BaCuAg2In (I4mm)

BaCuAg2In was modelled from BaAg3In (I4mm) by replacing 33.3% of the Ag by Cu in an ordered pattern.

Method
The geometry is from r2SCAN (VASP, 520 eV cutoff) under symmetry constraints. Values from PBEsol (VASP) and the machine-learned potential PET-OMat-S follow a separate relaxation.

Computing times, on virtual CPUs of a shared Intel Xeon server
Method | k-points | One run
r2SCAN (VASP) | 11×11×11 | not given
r2SCAN (GPAW) | 11×11×11 | 6 min on 8 CPUs
PBEsol (VASP) | 11×11×11 | not given
SCAN+rVV10 (VASP) | 11×11×11 | not given
PET-OMat-S | n/a | under 1 s on 1 CPU
One run is the wall time to compute the 5-atom cell from scratch, at fixed geometry with those k-points, plus any analysis of its bands, orbitals and charges, which differs between methods.

The density of states is a broadened average over interpolated bands, and can be 20% or more from the value at the Fermi level itself.

Structure
The crystal is tetragonal (I4mm). Its primitive cell in POSCAR format:
BaCuAg2In
1.0
-2.4756 2.4756 4.9676
2.4756 -2.4756 4.9676
2.4756 2.4756 -4.9676
Cu Ag In Ba
1 2 1 1
Direct
0.358 0.358 0
0.7578 0.2578 0.5
0.2578 0.7578 0.5
0.6229 0.6229 0
0.0012 0.0012 0

Stability
At 0 K, PET-OMat-S finds a vibration that is very soft or unstable.

Properties
Property | r2SCAN | PBEsol | PET-OMat-S
Formation energy (eV/atom) | −0.171 | −0.133 | −0.165
Volume per atom (Å³) | 24.36 | 23.42 | 25.09
Bulk modulus (GPa) | n/a | n/a | 47
Density of states within 0.4 eV of E_F (states/eV per atom) | 0.48 | 0.50 | n/a

It has no band gap in r2SCAN.